Relaxed structures: TiSi

Films of TiSi with (001) faces were cut to different thicknesses. Each has the bulk's composition, and bare surfaces. The in-plane lattice was held at the bulk's, and all atoms relaxed.

The (001) surface of TiSi (Pnma), 12.4 Å film, relaxed in PBEsol (Quantum ESPRESSO):
20
Lattice="6.4542 0 0 0 3.6201 0 0 0 24.3802" pbc="T T F"
Si 3.015 2.715 6.398
Ti 1.111 0.905 6.711
Si 3.521 0.905 7.84
Ti 5.369 2.715 7.886
Si 0.292 0.905 9.017
Ti 2.094 2.715 9.042
Ti 4.339 0.905 10.31
Si 6.169 2.715 10.435
Si 2.939 2.715 11.461
Ti 1.135 0.905 11.567
Ti 5.32 2.715 12.813
Si 3.516 0.905 12.919
Si 0.285 0.905 13.945
Ti 2.115 2.715 14.07
Ti 4.36 0.905 15.339
Si 6.162 2.715 15.363
Ti 1.085 0.905 16.494
Si 2.933 2.715 16.54
Ti 5.343 2.715 17.669
Si 3.439 0.905 17.982
